Relaxed structures: NbIrCo2

Biaxial strain was applied to NbIrCo2 in the (110) plane. Positive strain is tensile. The atoms and the rest of the lattice relaxed, so that the only stress is the imposed one.

NbIrCo2 (P4/mmm), relaxed in LDA (VASP):
{"group": "P4/mmm", "cell": {"a": 3.712, "c": 3.637}, "sites": [["Co", "2e", 0, 0.5, 0.5], ["Ir", "1c", 0.5, 0.5, 0], ["Nb", "1a", 0, 0, 0]]}

NbIrCo2 (P4/mmm), relaxed in N12 (VASP):
{"group": "P4/mmm", "cell": {"a": 3.721, "c": 3.674}, "sites": [["Co", "2e", 0, 0.5, 0.5], ["Ir", "1c", 0.5, 0.5, 0], ["Nb", "1a", 0, 0, 0]]}

NbIrCo2 (P4/mmm), relaxed in r2SCAN+rVV10 (VASP):
{"group": "P4/mmm", "cell": {"a": 3.738, "c": 3.692}, "sites": [["Co", "2e", 0, 0.5, 0.5], ["Ir", "1c", 0.5, 0.5, 0], ["Nb", "1a", 0, 0, 0]]}

NbIrCo2 (P4/mmm), relaxed in HSEsol (our DFT code):
{"group": "P4/mmm", "cell": {"a": 3.681, "c": 3.657}, "sites": [["Co", "2e", 0, 0.5, 0.5], ["Ir", "1c", 0.5, 0.5, 0], ["Nb", "1a", 0, 0, 0]]}

NbIrCo2 (P4/mmm), -1.6% biaxial strain in the (110) plane, relaxed in r2SCAN (our DFT code):
{"group": "Cmmm", "cell": {"a": 5.188, "b": 5.328, "c": 3.637}, "sites": [["Co", "4f", 0.25, 0.25, 0.5], ["Ir", "2b", 0, 0.5, 0], ["Nb", "2a", 0, 0, 0]]}

NbIrCo2 (P4/mmm), -1.6% biaxial strain in the (110) plane, relaxed in PBEsol (our DFT code):
{"group": "Cmmm", "cell": {"a": 5.173, "b": 5.314, "c": 3.609}, "sites": [["Co", "4f", 0.25, 0.25, 0.5], ["Ir", "2b", 0, 0.5, 0], ["Nb", "2a", 0, 0, 0]]}

NbIrCo2 (P4/mmm), -1.6% biaxial strain in the (110) plane, relaxed in LDA (VASP):
{"group": "Cmmm", "cell": {"a": 5.166, "b": 5.311, "c": 3.579}, "sites": [["Co", "4f", 0.25, 0.25, 0.5], ["Ir", "2b", 0, 0.5, 0], ["Nb", "2a", 0, 0, 0]]}

NbIrCo2 (P4/mmm), -1.6% biaxial strain in the (110) plane, relaxed in N12 (VASP):
{"group": "Cmmm", "cell": {"a": 5.178, "b": 5.326, "c": 3.616}, "sites": [["Co", "4f", 0.25, 0.25, 0.5], ["Ir", "2b", 0, 0.5, 0], ["Nb", "2a", 0, 0, 0]]}

NbIrCo2 (P4/mmm), -1.6% biaxial strain in the (110) plane, relaxed in r2SCAN+rVV10 (VASP):
{"group": "Cmmm", "cell": {"a": 5.202, "b": 5.343, "c": 3.633}, "sites": [["Co", "4f", 0.25, 0.25, 0.5], ["Ir", "2b", 0, 0.5, 0], ["Nb", "2a", 0, 0, 0]]}

NbIrCo2 (P4/mmm), -1.6% biaxial strain in the (110) plane, relaxed in HSE06 (our DFT code):
{"group": "Cmmm", "cell": {"a": 5.157, "b": 5.291, "c": 3.631}, "sites": [["Co", "4f", 0.25, 0.25, 0.5], ["Ir", "2b", 0, 0.5, 0], ["Nb", "2a", 0, 0, 0]]}

NbIrCo2 (P4/mmm), -1.6% biaxial strain in the (110) plane, relaxed in HSEsol (our DFT code):
{"group": "Cmmm", "cell": {"a": 5.123, "b": 5.257, "c": 3.598}, "sites": [["Co", "4f", 0.25, 0.25, 0.5], ["Ir", "2b", 0, 0.5, 0], ["Nb", "2a", 0, 0, 0]]}

NbIrCo2 (P4/mmm), -0.8% biaxial strain in the (110) plane, relaxed in r2SCAN (our DFT code):
{"group": "Cmmm", "cell": {"a": 5.23, "b": 5.299, "c": 3.667}, "sites": [["Co", "4f", 0.25, 0.25, 0.5], ["Ir", "2b", 0, 0.5, 0], ["Nb", "2a", 0, 0, 0]]}

NbIrCo2 (P4/mmm), -0.8% biaxial strain in the (110) plane, relaxed in PBEsol (our DFT code):
{"group": "Cmmm", "cell": {"a": 5.215, "b": 5.284, "c": 3.638}, "sites": [["Co", "4f", 0.25, 0.25, 0.5], ["Ir", "2b", 0, 0.5, 0], ["Nb", "2a", 0, 0, 0]]}

NbIrCo2 (P4/mmm), -0.8% biaxial strain in the (110) plane, relaxed in LDA (VASP):
{"group": "Cmmm", "cell": {"a": 5.208, "b": 5.279, "c": 3.608}, "sites": [["Co", "4f", 0.25, 0.25, 0.5], ["Ir", "2b", 0, 0.5, 0], ["Nb", "2a", 0, 0, 0]]}

NbIrCo2 (P4/mmm), -0.8% biaxial strain in the (110) plane, relaxed in N12 (VASP):
{"group": "Cmmm", "cell": {"a": 5.22, "b": 5.292, "c": 3.645}, "sites": [["Co", "4f", 0.25, 0.25, 0.5], ["Ir", "2b", 0, 0.5, 0], ["Nb", "2a", 0, 0, 0]]}

NbIrCo2 (P4/mmm), -0.8% biaxial strain in the (110) plane, relaxed in r2SCAN+rVV10 (VASP):
{"group": "Cmmm", "cell": {"a": 5.244, "b": 5.314, "c": 3.663}, "sites": [["Co", "4f", 0.25, 0.25, 0.5], ["Ir", "2b", 0, 0.5, 0], ["Nb", "2a", 0, 0, 0]]}

NbIrCo2 (P4/mmm), -0.8% biaxial strain in the (110) plane, relaxed in HSE06 (our DFT code):
{"group": "Cmmm", "cell": {"a": 5.199, "b": 5.265, "c": 3.661}, "sites": [["Co", "4f", 0.25, 0.25, 0.5], ["Ir", "2b", 0, 0.5, 0], ["Nb", "2a", 0, 0, 0]]}

NbIrCo2 (P4/mmm), -0.8% biaxial strain in the (110) plane, relaxed in HSEsol (our DFT code):
{"group": "Cmmm", "cell": {"a": 5.164, "b": 5.231, "c": 3.627}, "sites": [["Co", "4f", 0.25, 0.25, 0.5], ["Ir", "2b", 0, 0.5, 0], ["Nb", "2a", 0, 0, 0]]}

NbIrCo2 (P4/mmm), +0.8% biaxial strain in the (110) plane, relaxed in r2SCAN (our DFT code):
{"group": "Cmmm", "cell": {"a": 5.248, "b": 5.315, "c": 3.726}, "sites": [["Co", "4f", 0.25, 0.25, 0.5], ["Ir", "2b", 0, 0.5, 0], ["Nb", "2a", 0, 0, 0]]}

NbIrCo2 (P4/mmm), +0.8% biaxial strain in the (110) plane, relaxed in PBEsol (our DFT code):
{"group": "Cmmm", "cell": {"a": 5.232, "b": 5.299, "c": 3.697}, "sites": [["Co", "4f", 0.25, 0.25, 0.5], ["Ir", "2b", 0, 0.5, 0], ["Nb", "2a", 0, 0, 0]]}

NbIrCo2 (P4/mmm), +0.8% biaxial strain in the (110) plane, relaxed in LDA (VASP):
{"group": "Cmmm", "cell": {"a": 5.223, "b": 5.292, "c": 3.666}, "sites": [["Co", "4f", 0.25, 0.25, 0.5], ["Ir", "2b", 0, 0.5, 0], ["Nb", "2a", 0, 0, 0]]}

NbIrCo2 (P4/mmm), +0.8% biaxial strain in the (110) plane, relaxed in N12 (VASP):
{"group": "Cmmm", "cell": {"a": 5.234, "b": 5.304, "c": 3.704}, "sites": [["Co", "4f", 0.25, 0.25, 0.5], ["Ir", "2b", 0, 0.5, 0], ["Nb", "2a", 0, 0, 0]]}

NbIrCo2 (P4/mmm), +0.8% biaxial strain in the (110) plane, relaxed in r2SCAN+rVV10 (VASP):
{"group": "Cmmm", "cell": {"a": 5.261, "b": 5.329, "c": 3.722}, "sites": [["Co", "4f", 0.25, 0.25, 0.5], ["Ir", "2b", 0, 0.5, 0], ["Nb", "2a", 0, 0, 0]]}

NbIrCo2 (P4/mmm), +0.8% biaxial strain in the (110) plane, relaxed in HSE06 (our DFT code):
{"group": "Cmmm", "cell": {"a": 5.218, "b": 5.283, "c": 3.72}, "sites": [["Co", "4f", 0.25, 0.25, 0.5], ["Ir", "2b", 0, 0.5, 0], ["Nb", "2a", 0, 0, 0]]}

NbIrCo2 (P4/mmm), +0.8% biaxial strain in the (110) plane, relaxed in HSEsol (our DFT code):
{"group": "Cmmm", "cell": {"a": 5.183, "b": 5.248, "c": 3.686}, "sites": [["Co", "4f", 0.25, 0.25, 0.5], ["Ir", "2b", 0, 0.5, 0], ["Nb", "2a", 0, 0, 0]]}

NbIrCo2 (P4/mmm), +1.6% biaxial strain in the (110) plane, relaxed in r2SCAN (our DFT code):
{"group": "Cmmm", "cell": {"a": 5.225, "b": 5.357, "c": 3.755}, "sites": [["Co", "4f", 0.25, 0.25, 0.5], ["Ir", "2b", 0, 0.5, 0], ["Nb", "2a", 0, 0, 0]]}

NbIrCo2 (P4/mmm), +1.6% biaxial strain in the (110) plane, relaxed in PBEsol (our DFT code):
{"group": "Cmmm", "cell": {"a": 5.209, "b": 5.341, "c": 3.726}, "sites": [["Co", "4f", 0.25, 0.25, 0.5], ["Ir", "2b", 0, 0.5, 0], ["Nb", "2a", 0, 0, 0]]}

NbIrCo2 (P4/mmm), +1.6% biaxial strain in the (110) plane, relaxed in LDA (VASP):
{"group": "Cmmm", "cell": {"a": 5.199, "b": 5.334, "c": 3.695}, "sites": [["Co", "4f", 0.25, 0.25, 0.5], ["Ir", "2b", 0, 0.5, 0], ["Nb", "2a", 0, 0, 0]]}

NbIrCo2 (P4/mmm), +1.6% biaxial strain in the (110) plane, relaxed in N12 (VASP):
{"group": "Cmmm", "cell": {"a": 5.209, "b": 5.346, "c": 3.733}, "sites": [["Co", "4f", 0.25, 0.25, 0.5], ["Ir", "2b", 0, 0.5, 0], ["Nb", "2a", 0, 0, 0]]}

NbIrCo2 (P4/mmm), +1.6% biaxial strain in the (110) plane, relaxed in r2SCAN+rVV10 (VASP):
{"group": "Cmmm", "cell": {"a": 5.238, "b": 5.371, "c": 3.751}, "sites": [["Co", "4f", 0.25, 0.25, 0.5], ["Ir", "2b", 0, 0.5, 0], ["Nb", "2a", 0, 0, 0]]}

NbIrCo2 (P4/mmm), +1.6% biaxial strain in the (110) plane, relaxed in HSE06 (our DFT code):
{"group": "Cmmm", "cell": {"a": 5.197, "b": 5.325, "c": 3.749}, "sites": [["Co", "4f", 0.25, 0.25, 0.5], ["Ir", "2b", 0, 0.5, 0], ["Nb", "2a", 0, 0, 0]]}

NbIrCo2 (P4/mmm), +1.6% biaxial strain in the (110) plane, relaxed in HSEsol (our DFT code):
{"group": "Cmmm", "cell": {"a": 5.162, "b": 5.289, "c": 3.715}, "sites": [["Co", "4f", 0.25, 0.25, 0.5], ["Ir", "2b", 0, 0.5, 0], ["Nb", "2a", 0, 0, 0]]}

NbIrCo2 (P4/mmm), +1.6% biaxial strain in the (110) plane, other dimensions held, relaxed in r2SCAN (our DFT code):
{"group": "Cmmm", "cell": {"a": 5.272, "b": 5.357, "c": 3.755}, "sites": [["Co", "4f", 0.25, 0.25, 0.5], ["Ir", "2b", 0, 0.5, 0], ["Nb", "2a", 0, 0, 0]]}

NbIrCo2 (P4/mmm), +1.6% biaxial strain in the (110) plane, other dimensions held, relaxed in PBEsol (our DFT code):
{"group": "Cmmm", "cell": {"a": 5.257, "b": 5.341, "c": 3.726}, "sites": [["Co", "4f", 0.25, 0.25, 0.5], ["Ir", "2b", 0, 0.5, 0], ["Nb", "2a", 0, 0, 0]]}

NbIrCo2 (P4/mmm), +1.6% biaxial strain in the (110) plane, other dimensions held, relaxed in LDA (VASP):
{"group": "Cmmm", "cell": {"a": 5.25, "b": 5.334, "c": 3.695}, "sites": [["Co", "4f", 0.25, 0.25, 0.5], ["Ir", "2b", 0, 0.5, 0], ["Nb", "2a", 0, 0, 0]]}

NbIrCo2 (P4/mmm), +1.6% biaxial strain in the (110) plane, other dimensions held, relaxed in N12 (VASP):
{"group": "Cmmm", "cell": {"a": 5.262, "b": 5.346, "c": 3.733}, "sites": [["Co", "4f", 0.25, 0.25, 0.5], ["Ir", "2b", 0, 0.5, 0], ["Nb", "2a", 0, 0, 0]]}

NbIrCo2 (P4/mmm), +1.6% biaxial strain in the (110) plane, other dimensions held, relaxed in r2SCAN+rVV10 (VASP):
{"group": "Cmmm", "cell": {"a": 5.287, "b": 5.371, "c": 3.751}, "sites": [["Co", "4f", 0.25, 0.25, 0.5], ["Ir", "2b", 0, 0.5, 0], ["Nb", "2a", 0, 0, 0]]}

NbIrCo2 (P4/mmm), +1.6% biaxial strain in the (110) plane, other dimensions held, relaxed in HSE06 (our DFT code):
{"group": "Cmmm", "cell": {"a": 5.241, "b": 5.325, "c": 3.749}, "sites": [["Co", "4f", 0.25, 0.25, 0.5], ["Ir", "2b", 0, 0.5, 0], ["Nb", "2a", 0, 0, 0]]}

NbIrCo2 (P4/mmm), +1.6% biaxial strain in the (110) plane, other dimensions held, relaxed in HSEsol (our DFT code):
{"group": "Cmmm", "cell": {"a": 5.206, "b": 5.289, "c": 3.715}, "sites": [["Co", "4f", 0.25, 0.25, 0.5], ["Ir", "2b", 0, 0.5, 0], ["Nb", "2a", 0, 0, 0]]}
